Relaxed structures: GeGaSbSe

In GeGaSbSe, every Ga atom was replaced by Al, Sc or In. Each began in the structure of GeGaSbSe, and the atoms and the lattice relaxed within its symmetry.

GeGaSbSe (P3m1), relaxed in rVV10 (our DFT code):
{"group": "P3m1", "cell": {"a": 4.091, "c": 7.769}, "sites": [["Ga", "1a", 0, 0, 0.9844], ["Ge", "1a", 0, 0, 0.3035], ["Sb", "1b", "1/3", "2/3", 0.4659], ["Se", "1c", "2/3", "1/3", 0.8497]]}

GeGaSbSe (P3m1), relaxed in LDA (VASP) (doubtful: it relaxed to a cell whose proportions differ from the given one's by over 8%):
{"group": "P3m1", "cell": {"a": 3.976, "c": 7.454}, "sites": [["Ga", "1a", 0, 0, 0.9813], ["Ge", "1a", 0, 0, 0.3045], ["Sb", "1b", "1/3", "2/3", 0.4731], ["Se", "1c", "2/3", "1/3", 0.8447]]}

GeGaSbSe (P3m1), relaxed in BEEF-vdW (VASP):
{"group": "P3m1", "cell": {"a": 4.05, "c": 8.53}, "sites": [["Ga", "1a", 0, 0, 0.9992], ["Ge", "1a", 0, 0, 0.2899], ["Sb", "1b", "1/3", "2/3", 0.4405], ["Se", "1c", "2/3", "1/3", 0.8739]]}

GeAlSbSe (P3m1), relaxed in rVV10 (our DFT code):
{"group": "P3m1", "cell": {"a": 4.035, "c": 8.051}, "sites": [["Al", "1a", 0, 0, 0.9886], ["Ge", "1a", 0, 0, 0.2958], ["Sb", "1b", "1/3", "2/3", 0.4572], ["Se", "1c", "2/3", "1/3", 0.862]]}

GeAlSbSe (P3m1), relaxed in LDA (VASP):
{"group": "P3m1", "cell": {"a": 3.928, "c": 7.903}, "sites": [["Al", "1a", 0, 0, 0.9886], ["Ge", "1a", 0, 0, 0.2961], ["Sb", "1b", "1/3", "2/3", 0.4596], ["Se", "1c", "2/3", "1/3", 0.8593]]}

GeAlSbSe (P3m1), relaxed in BEEF-vdW (VASP):
{"group": "P3m1", "cell": {"a": 4.007, "c": 8.731}, "sites": [["Al", "1a", 0, 0, 0.0012], ["Ge", "1a", 0, 0, 0.2844], ["Sb", "1b", "1/3", "2/3", 0.4348], ["Se", "1c", "2/3", "1/3", 0.8832]]}

GeScSbSe (P3m1), unstable to distortion according to a learned potential, relaxed in rVV10 (our DFT code):
{"group": "P3m1", "cell": {"a": 4.181, "c": 8.143}, "sites": [["Ge", "1a", 0, 0, 0.3057], ["Sb", "1b", "1/3", "2/3", 0.4637], ["Sc", "1a", 0, 0, 0.9786], ["Se", "1c", "2/3", "1/3", 0.8556]]}

GeScSbSe (P3m1), unstable to distortion according to a learned potential, relaxed in LDA (VASP):
{"group": "P3m1", "cell": {"a": 4.049, "c": 7.951}, "sites": [["Ge", "1a", 0, 0, 0.3076], ["Sb", "1b", "1/3", "2/3", 0.4684], ["Sc", "1a", 0, 0, 0.9794], ["Se", "1c", "2/3", "1/3", 0.8482]]}

GeScSbSe (P3m1), unstable to distortion according to a learned potential, relaxed in BEEF-vdW (VASP):
{"group": "P3m1", "cell": {"a": 4.18, "c": 8.776}, "sites": [["Ge", "1a", 0, 0, 0.2952], ["Sb", "1b", "1/3", "2/3", 0.4419], ["Sc", "1a", 0, 0, 0.9903], ["Se", "1c", "2/3", "1/3", 0.8761]]}

GeScSbSe (P3m1), unstable to distortion according to a learned potential, relaxed in HSE06+D3(BJ) (our DFT code):
{"group": "P3m1", "cell": {"a": 4.06, "c": 7.957}, "sites": [["Ge", "1a", 0, 0, 0.3096], ["Sb", "1b", "1/3", "2/3", 0.4655], ["Sc", "1a", 0, 0, 0.9802], ["Se", "1c", "2/3", "1/3", 0.8483]]}

GeInSbSe (P3m1), relaxed in rVV10 (our DFT code):
{"group": "P3m1", "cell": {"a": 4.207, "c": 7.965}, "sites": [["Ge", "1a", 0, 0, 0.3191], ["In", "1a", 0, 0, 0.9834], ["Sb", "1b", "1/3", "2/3", 0.4726], ["Se", "1c", "2/3", "1/3", 0.8285]]}

GeInSbSe (P3m1), relaxed in LDA (VASP) (doubtful: it relaxed to a cell whose proportions differ from the given one's by over 8%):
{"group": "P3m1", "cell": {"a": 4.098, "c": 7.589}, "sites": [["Ge", "1a", 0, 0, 0.3218], ["In", "1a", 0, 0, 0.9797], ["Sb", "1b", "1/3", "2/3", 0.4808], ["Se", "1c", "2/3", "1/3", 0.8213]]}

GeInSbSe (P3m1), relaxed in BEEF-vdW (VASP):
{"group": "P3m1", "cell": {"a": 4.177, "c": 8.499}, "sites": [["Ge", "1a", 0, 0, 0.3086], ["In", "1a", 0, 0, 0.9931], ["Sb", "1b", "1/3", "2/3", 0.455], ["Se", "1c", "2/3", "1/3", 0.8469]]}

GeInSbSe (P3m1), relaxed in HSE06+D3(BJ) (our DFT code):
{"group": "P3m1", "cell": {"a": 4.04, "c": 7.893}, "sites": [["Ge", "1a", 0, 0, 0.315], ["In", "1a", 0, 0, 0.987], ["Sb", "1b", "1/3", "2/3", 0.4697], ["Se", "1c", "2/3", "1/3", 0.8319]]}

GeInSbSe (P3m1), held on the lattice of GeGaSbSe, relaxed in r2SCAN+D3(BJ) (our DFT code):
{"group": "P3m1", "cell": {"a": 3.956, "c": 8.052}, "sites": [["Ge", "1a", 0, 0, 0.3118], ["In", "1a", 0, 0, 0.9914], ["Sb", "1b", "1/3", "2/3", 0.468], ["Se", "1c", "2/3", "1/3", 0.8324]]}

GeInSbSe (P3m1), held on the lattice of GeGaSbSe, relaxed in rVV10 (our DFT code):
{"group": "P3m1", "cell": {"a": 4.091, "c": 7.769}, "sites": [["Ge", "1a", 0, 0, 0.321], ["In", "1a", 0, 0, 0.9829], ["Sb", "1b", "1/3", "2/3", 0.4809], ["Se", "1c", "2/3", "1/3", 0.8188]]}

GeInSbSe (P3m1), held on the lattice of GeGaSbSe, relaxed in LDA (VASP) (doubtful: it relaxed to a cell whose proportions differ from the given one's by over 8%):
{"group": "P3m1", "cell": {"a": 3.975, "c": 7.458}, "sites": [["Ge", "1a", 0, 0, 0.3227], ["In", "1a", 0, 0, 0.9803], ["Sb", "1b", "1/3", "2/3", 0.4886], ["Se", "1c", "2/3", "1/3", 0.8121]]}

GeInSbSe (P3m1), held on the lattice of GeGaSbSe, relaxed in BEEF-vdW (VASP):
{"group": "P3m1", "cell": {"a": 4.05, "c": 8.527}, "sites": [["Ge", "1a", 0, 0, 0.3078], ["In", "1a", 0, 0, 0.9953], ["Sb", "1b", "1/3", "2/3", 0.4588], ["Se", "1c", "2/3", "1/3", 0.8417]]}
